Relaxed structures: NbW2C3

The Nb and W atoms of NbW2C3 were arranged in different patterns on the sites that they share. All patterns used one cell of 12 atoms with 6 of these sites, and the atoms and the lattice relaxed.

NbW2C3 (P3m1), P3m1 order with 17% unlike pairs, relaxed in r2SCAN (VASP):
{"group": "P3m1", "cell": {"a": 3.203, "c": 17.679}, "sites": [["C", "1b", "1/3", "2/3", 0.005], ["C", "1b", "1/3", "2/3", 0.3406], ["C", "1b", "1/3", "2/3", 0.6704], ["C", "1c", "2/3", "1/3", 0.1763], ["C", "1c", "2/3", "1/3", 0.5056], ["C", "1c", "2/3", "1/3", 0.8343], ["Nb", "1b", "1/3", "2/3", 0.1223], ["Nb", "1c", "2/3", "1/3", 0.9534], ["W", "1b", "1/3", "2/3", 0.4529], ["W", "1b", "1/3", "2/3", 0.7836], ["W", "1c", "2/3", "1/3", 0.2877], ["W", "1c", "2/3", "1/3", 0.618]]}

NbW2C3 (P3m1), P3m1 order with 17% unlike pairs, relaxed in PBEsol (VASP):
{"group": "P3m1", "cell": {"a": 3.167, "c": 17.74}, "sites": [["C", "1b", "1/3", "2/3", 0.0055], ["C", "1b", "1/3", "2/3", 0.3409], ["C", "1b", "1/3", "2/3", 0.671], ["C", "1c", "2/3", "1/3", 0.1763], ["C", "1c", "2/3", "1/3", 0.506], ["C", "1c", "2/3", "1/3", 0.8353], ["Nb", "1b", "1/3", "2/3", 0.1213], ["Nb", "1c", "2/3", "1/3", 0.953], ["W", "1b", "1/3", "2/3", 0.4524], ["W", "1b", "1/3", "2/3", 0.7836], ["W", "1c", "2/3", "1/3", 0.2869], ["W", "1c", "2/3", "1/3", 0.6177]]}

NbW2C3 (P3m1), P3m1 order with 17% unlike pairs, relaxed in PW91 (GPAW):
{"group": "P3m1", "cell": {"a": 3.204, "c": 17.705}, "sites": [["C", "1b", "1/3", "2/3", 0.005], ["C", "1b", "1/3", "2/3", 0.3406], ["C", "1b", "1/3", "2/3", 0.6706], ["C", "1c", "2/3", "1/3", 0.176], ["C", "1c", "2/3", "1/3", 0.5057], ["C", "1c", "2/3", "1/3", 0.8347], ["Nb", "1b", "1/3", "2/3", 0.1218], ["Nb", "1c", "2/3", "1/3", 0.9534], ["W", "1b", "1/3", "2/3", 0.4528], ["W", "1b", "1/3", "2/3", 0.7839], ["W", "1c", "2/3", "1/3", 0.2873], ["W", "1c", "2/3", "1/3", 0.6181]]}

NbW2C3 (P-6m2), P3m1 order with 33% unlike pairs, relaxed in r2SCAN (VASP):
{"group": "P-6m2", "cell": {"a": 3.637, "c": 12.994}, "sites": [["C", "1a", 0, 0, 0], ["C", "1d", "1/3", "2/3", 0.5], ["C", "2g", 0, 0, 0.3353], ["C", "2h", "1/3", "2/3", 0.1678], ["Nb", "2g", 0, 0, 0.1677], ["W", "1b", 0, 0, 0.5], ["W", "1c", "1/3", "2/3", 0], ["W", "2h", "1/3", "2/3", 0.3355]]}

NbW2C3 (P-6m2), P3m1 order with 33% unlike pairs, relaxed in PBEsol (VASP):
{"group": "P-6m2", "cell": {"a": 3.622, "c": 12.905}, "sites": [["C", "1a", 0, 0, 0], ["C", "1d", "1/3", "2/3", 0.5], ["C", "2g", 0, 0, 0.3351], ["C", "2h", "1/3", "2/3", 0.1676], ["Nb", "2g", 0, 0, 0.1677], ["W", "1b", 0, 0, 0.5], ["W", "1c", "1/3", "2/3", 0], ["W", "2h", "1/3", "2/3", 0.3349]]}

NbW2C3 (P-6m2), P3m1 order with 33% unlike pairs, relaxed in PW91 (GPAW):
{"group": "P-6m2", "cell": {"a": 3.641, "c": 13.001}, "sites": [["C", "1a", 0, 0, 0], ["C", "1d", "1/3", "2/3", 0.5], ["C", "2g", 0, 0, 0.3351], ["C", "2h", "1/3", "2/3", 0.1676], ["Nb", "2g", 0, 0, 0.1677], ["W", "1b", 0, 0, 0.5], ["W", "1c", "1/3", "2/3", 0], ["W", "2h", "1/3", "2/3", 0.335]]}

NbW2C3 (P63/mmc), relaxed in PBEsol (VASP):
{"group": "P6_3/mmc", "cell": {"a": 3.622, "c": 12.903}, "sites": [["C", "2c", "1/3", "2/3", 0.25], ["C", "4f", "1/3", "2/3", 0.5823], ["Nb", "2d", "1/3", "2/3", 0.75], ["W", "4f", "1/3", "2/3", 0.0831]]}

NbW2C3 (P63/mmc), relaxed in PW91 (GPAW):
{"group": "P6_3/mmc", "cell": {"a": 3.641, "c": 12.999}, "sites": [["C", "2c", "1/3", "2/3", 0.25], ["C", "4f", "1/3", "2/3", 0.5823], ["Nb", "2d", "1/3", "2/3", 0.75], ["W", "4f", "1/3", "2/3", 0.083]]}
